Relaxed structures: GeSi2N4

One point defect at a time was put into GeSi2N4: N vacancy (site 5 of 8); N vacancy (site 8 of 8); Ge vacancy (site 2 of 2). The perfect cell has 28 atoms. Its lattice was held, and the atoms relaxed.

A neutral N vacancy (site 5 of 8) in GeSi2N4 (Pm), 28-atom cell, spin-polarized, relaxed in PBEsol (VASP):
27
Lattice="0 -5.934 0 7.766 0 -0.0166 3.8686 2.967 6.7245" pbc="T T T"
N 5.343 -2.962 0.185
N 5.343 -0.005 0.185
Si 5.296 -4.45 1.158
Si 5.294 -1.483 1.155
Ge 2.234 -4.45 1.576
Ge 2.252 -1.483 1.609
N 1.313 -2.969 2.036
N 1.313 0.002 2.036
N 6.695 -4.45 2.219
N 6.694 -1.483 2.224
N 3.922 -4.45 2.263
N 3.951 -1.483 2.268
Si 7.503 -2.968 2.714
Si 7.503 0.001 2.714
Si 4.066 -1.483 4.003
Si 3.994 1.483 4.009
N 7.828 -2.973 4.414
N 7.828 0.006 4.414
N 4.827 -2.983 4.502
N 4.827 0.016 4.502
N 10.238 -1.483 4.681
Si 9.432 -2.982 5.133
Si 9.432 0.015 5.133
Ge 6.368 -2.974 5.515
Ge 6.368 0.007 5.515
N 6.388 -1.483 6.517
N 6.386 1.483 6.538

A neutral N vacancy (site 8 of 8) in GeSi2N4 (Pm), 28-atom cell, spin-polarized, relaxed in PBEsol (VASP):
27
Lattice="0 -5.934 0 7.766 0 -0.0166 3.8686 2.967 6.7245" pbc="T T T"
N 5.331 -2.967 0.188
Si 5.278 -4.479 1.141
Si 5.278 -1.455 1.141
Ge 2.233 -4.451 1.606
Ge 2.233 -1.483 1.606
N 1.292 -2.967 2.012
N 1.295 0 2.023
N 6.686 -4.458 2.22
N 6.686 -1.476 2.22
N 3.929 -4.437 2.269
N 3.929 -1.497 2.269
Si 7.489 -2.967 2.7
Si 7.493 0 2.723
Si 4.087 -1.48 3.995
Si 4.087 1.48 3.995
N 7.805 -2.967 4.411
N 7.826 0 4.42
N 4.858 -2.967 4.48
N 4.873 0 4.483
N 10.247 -1.481 4.689
N 10.247 1.481 4.689
Si 9.388 -2.967 5.145
Si 9.402 0 5.169
Ge 6.362 -2.967 5.521
Ge 6.386 0 5.531
N 6.414 -1.49 6.54
N 6.414 1.49 6.54

A neutral Ge vacancy (site 2 of 2) in GeSi2N4 (Pm), 28-atom cell, spin-polarized, relaxed in PBEsol (VASP):
27
Lattice="0 -5.934 0 7.766 0 -0.0166 3.8686 2.967 6.7245" pbc="T T T"
N 5.321 -2.96 0.151
N 5.321 -0.007 0.151
Si 5.292 -4.45 1.089
Si 5.298 -1.483 1.129
Ge 2.251 -1.483 1.59
N 6.72 -4.45 2.138
N 1.361 -2.974 2.093
N 1.361 0.007 2.093
N 6.689 -1.483 2.19
N 4.064 -4.45 2.298
N 3.962 -1.483 2.255
Si 7.527 -2.97 2.684
Si 7.527 0.003 2.684
Si 4.058 -1.483 3.993
Si 4.034 1.483 4.026
N 7.778 -2.979 4.408
N 7.778 0.012 4.408
N 4.818 -2.961 4.506
N 4.818 -0.006 4.506
N 10.208 -1.483 4.664
N 10.218 1.483 4.713
Si 9.369 -2.971 5.115
Si 9.369 0.004 5.115
Ge 6.337 -2.93 5.569
Ge 6.337 -0.037 5.569
N 6.353 1.483 6.522
N 6.479 -1.483 6.646
